Hexagonal Ta3Co2Cu3 from first principles

This crystal was derived from Ti3Co2Cu3 (P-62m) by replacing Ti by Ta.

Structure relaxed by r2SCAN in the program VASP. Also run on that structure: BLYP (VASP). Relaxed separately: PBEsol (GPAW) and the machine-learned potential MACE-MPA-0.

Computing times, on virtual CPUs of a shared Intel Xeon server
Method | k-points | One run
r2SCAN (VASP) | 7×7×14 | not given
r2SCAN (GPAW) | 7×7×14 | 2.7 min on 8 CPUs
PBEsol (GPAW) | 7×7×14 | 1.9 min on 4 CPUs
BLYP (VASP) | 7×7×14 | not given
MS1 (VASP) | 7×7×14 | not given
MACE-MPA-0 | n/a | under 1 s on 1 CPU
One run is the wall time to compute the 8-atom cell from scratch, at fixed geometry with those k-points, plus any analysis of its bands, orbitals and charges, which differs between methods.

The properties listed below are for a state with no moment on Co. The density of states is a broadened average over interpolated bands, and can be 20% or more from the value at the Fermi level itself.

data_Ta3Co2Cu3
_symmetry_space_group_name_H-M 'P-62m'
_symmetry_Int_Tables_number 189
_cell_length_a 6.476
_cell_length_b 6.476
_cell_length_c 3.087
_cell_angle_alpha 90
_cell_angle_beta 90
_cell_angle_gamma 120
loop_
_atom_site_label
_atom_site_fract_x
_atom_site_fract_y
_atom_site_fract_z
Ta1 0 0.5872 0
Co1 0.3333 0.6667 0.5
Cu1 0 0.2312 0.5

At 0 K, MACE-MPA-0 finds it unstable, with imaginary vibration in a supercell of 16 atoms (down to 93i cm⁻¹). In r2SCAN it is unstable against its elements.

Formation energy (eV/atom): r2SCAN gives 0.040, PBEsol gives −0.027, MACE-MPA-0 gives −0.015
Volume per atom (Å³): r2SCAN gives 14.01, PBEsol gives 13.87, MACE-MPA-0 gives 14.35
Bulk modulus (GPa): MACE-MPA-0 gives 165
Density of states at E_F (states/eV per atom): r2SCAN gives 0.57, PBEsol gives 0.63, BLYP gives 0.67

It has no band gap in r2SCAN, and the states at the Fermi level are mainly Ta d and Co d.